Computed properties of Sc4CoZnGa2 (R-3m)

The starting structure is a calculated one from the Alexandria database (agm004800838).

Structure relaxed by PBEsol in the program VASP. Also run on that structure: r2SCAN (GPAW). Relaxed separately: the machine-learned potential SevenNet-0.

Computing times, on virtual CPUs of a shared Intel Xeon server
Method | k-points | One run
PBEsol (VASP) | 9×9×9 | not given
r2SCAN (GPAW) | 9×9×9 | 53 min on 8 CPUs
SevenNet-0 | n/a | under 1 s on 1 CPU
PBEsol+DMFT (w2dynamics) | 8×8×8 | not given
One run is the wall time to compute the 8-atom cell from scratch, at fixed geometry with those k-points, plus any analysis of its bands, orbitals and charges, which differs between methods. DMFT's k-points and times are for primitive cells, which can have fewer atoms, and one run covers its bands and all the iterations of its loop.

The density of states is a broadened average over interpolated bands, and can be 20% or more from the value at the Fermi level itself. The spins were started parallel, and another order may lie lower. The k-mesh alone can make changes of about 3% in the density of states, so its trend here is hardly resolved.

The crystal is trigonal (R-3m). Its primitive cell in JSON:
{"lattice_angstrom": [[-4.6118, 0.0, 0.0], [2.3059, -3.9939, 0.0], [2.3059, 1.3313, 7.4868]], "species": ["Sc", "Sc", "Sc", "Sc", "Co", "Zn", "Ga", "Ga"], "fractional": [[0.2406, 0.1203, 0.3609], [0.7594, 0.8797, 0.6391], [0.7431, 0.3715, 0.1146], [0.2569, 0.6285, 0.8854], [0.0, 0.0, 0.0], [0.0, 0.5, 0.5], [0.4952, 0.2476, 0.7428], [0.5048, 0.7524, 0.2572]]}

Formation energy (eV/atom): PBEsol gives −0.518, SevenNet-0 gives −0.517
Spin moment per atom (μB): PBEsol gives 0.07, r2SCAN gives 0.07
Volume per atom (Å³): PBEsol gives 17.24, SevenNet-0 gives 17.89
Bulk modulus (GPa): SevenNet-0 gives 84
Density of states within 0.4 eV of E_F (states/eV per atom): PBEsol gives 0.57, r2SCAN gives 0.42

It has no band gap in PBEsol. Dynamical mean-field theory (PBEsol+DMFT in w2dynamics; U = 7.3 eV and J = 0.88 eV on Co d) describes the paramagnet at 600 K. Such results depend on U and J. The paramagnet is a Fermi liquid. It has a mass enhancement of 1.5 and no large unscreened d moment.

At 0 K, SevenNet-0 finds no imaginary vibration in a supercell of 64 atoms.